Relaxed structures: ReSTe

Sheets with different numbers of (0001) layers were taken from layered ReSTe, stacked as in the bulk. Indices refer to the conventional cell of the ordered crystal (R3m). Each sheet stands free in vacuum, and its atoms and in-plane lattice relaxed.

ReSTe (R3m), relaxed in r2SCAN+rVV10+SOC (our DFT code):
{"group": "R3m", "cell": {"a": 3.291, "c": 20.236}, "sites": [["Re", "3a", 0, 0, 0.0097], ["S", "3a", 0, 0, 0.4123], ["Te", "3a", 0, 0, 0.244]]}

A sheet of ReSTe (R3m), 1 layer, unstable to distortion according to a learned potential, relaxed in PBE+D3(BJ) (VASP):
3
Lattice="3.2107 0 0 -1.6053 2.7805 0 0 0 16.5129" pbc="T T F"
Te 0 1.854 6.47
Re 0 0 8.58
S 0 1.854 10.039

A sheet of ReSTe (R3m), 1 layer, unstable to distortion according to a learned potential, relaxed in r2SCAN+rVV10+SOC (our DFT code):
3
Lattice="3.2719 0 0 -1.6359 2.8335 0 0 0 16.5129" pbc="T T F"
Te 0 1.889 6.541
Re 0 0 8.567
S 0 1.889 9.98

A sheet of ReSTe (R3m), 2 layers, relaxed in PBE+D3(BJ) (VASP):
6
Lattice="3.2156 0 0 -1.6078 2.7848 0 0 0 23.1824" pbc="T T F"
Te 0 1.857 6.433
Re 0 0 8.538
S 0 1.857 9.988
Te 0 0 13.193
Re 1.608 0.928 15.288
S 0 0 16.745

A sheet of ReSTe (R3m), 2 layers, relaxed in r2SCAN+rVV10+SOC (our DFT code):
6
Lattice="3.2763 0 0 -1.6382 2.8374 0 0 0 23.1824" pbc="T T F"
Te 0 1.892 6.483
Re 0 0 8.51
S 0 1.892 9.918
Te 0 0 13.276
Re 1.638 0.946 15.293
S 0 0 16.706

A sheet of ReSTe (R3m), 3 layers, relaxed in PBE+D3(BJ) (VASP):
9
Lattice="3.2229 0 0 -1.6114 2.7911 0 0 0 29.852" pbc="T T F"
Te 0 1.861 6.445
Re 0 0 8.543
S 0 1.861 9.987
Te 0 0 13.165
Re 1.611 0.93 15.246
S 0 0 16.692
Te 1.611 0.93 19.863
Re 0 1.861 21.95
S 1.611 0.93 23.401

A sheet of ReSTe (R3m), 3 layers, relaxed in r2SCAN+rVV10+SOC (our DFT code):
9
Lattice="3.2829 0 0 -1.6414 2.843 0 0 0 29.852" pbc="T T F"
Te 0 1.895 6.448
Re 0 0 8.468
S 0 1.895 9.872
Te 0 0 13.222
Re 1.641 0.948 15.235
S 0 0 16.641
Te 1.641 0.948 19.992
Re 0 1.895 22.002
S 1.641 0.948 23.411
